Relaxed structures: Co7Cu

In Co7Cu, every Cu atom was replaced by Ag or Au. Each began in the structure of Co7Cu, and the atoms and the lattice relaxed within its symmetry.

Co7Ag (Fm-3m), spin-polarized, relaxed in LDA (VASP):
{"group": "Fm-3m", "cell": {"a": 7.019}, "sites": [["Ag", "4b", 0, 0, 0.5], ["Co", "4a", 0, 0, 0], ["Co", "24d", 0, 0.25, 0.25]]}

Co7Au (Fm-3m), spin-polarized, relaxed in LDA (VASP):
{"group": "Fm-3m", "cell": {"a": 7.046}, "sites": [["Au", "4b", 0, 0, 0.5], ["Co", "4a", 0, 0, 0], ["Co", "24d", 0, 0.25, 0.25]]}

Co7Au (Fm-3m), spin-polarized, relaxed in r2SCAN+rVV10 (our DFT code):
{"group": "Fm-3m", "cell": {"a": 7.19}, "sites": [["Au", "4b", 0, 0, 0.5], ["Co", "4a", 0, 0, 0], ["Co", "24d", 0, 0.25, 0.25]]}

Co7Au (Fm-3m), spin-polarized, relaxed in HSE06 (our DFT code):
{"group": "Fm-3m", "cell": {"a": 7.424}, "sites": [["Au", "4b", 0, 0, 0.5], ["Co", "4a", 0, 0, 0], ["Co", "24d", 0, 0.25, 0.25]]}

Co7Ag (Fm-3m), held on the lattice of Co7Cu, spin-polarized, relaxed in r2SCAN (our DFT code):
{"group": "Fm-3m", "cell": {"a": 7.038}, "sites": [["Ag", "4b", 0, 0, 0.5], ["Co", "4a", 0, 0, 0], ["Co", "24d", 0, 0.25, 0.25]]}

Co7Ag (Fm-3m), held on the lattice of Co7Cu, spin-polarized, relaxed in PBEsol (our DFT code):
{"group": "Fm-3m", "cell": {"a": 6.954}, "sites": [["Ag", "4b", 0, 0, 0.5], ["Co", "4a", 0, 0, 0], ["Co", "24d", 0, 0.25, 0.25]]}

Co7Ag (Fm-3m), held on the lattice of Co7Cu, spin-polarized, relaxed in LDA (VASP):
{"group": "Fm-3m", "cell": {"a": 6.871}, "sites": [["Ag", "4b", 0, 0, 0.5], ["Co", "4a", 0, 0, 0], ["Co", "24d", 0, 0.25, 0.25]]}

Co7Ag (Fm-3m), held on the lattice of Co7Cu, spin-polarized, relaxed in r2SCAN+rVV10 (our DFT code):
{"group": "Fm-3m", "cell": {"a": 7.012}, "sites": [["Ag", "4b", 0, 0, 0.5], ["Co", "4a", 0, 0, 0], ["Co", "24d", 0, 0.25, 0.25]]}

Co7Ag (Fm-3m), held on the lattice of Co7Cu, spin-polarized, relaxed in HSE06 (our DFT code):
{"group": "Fm-3m", "cell": {"a": 7.252}, "sites": [["Ag", "4b", 0, 0, 0.5], ["Co", "4a", 0, 0, 0], ["Co", "24d", 0, 0.25, 0.25]]}
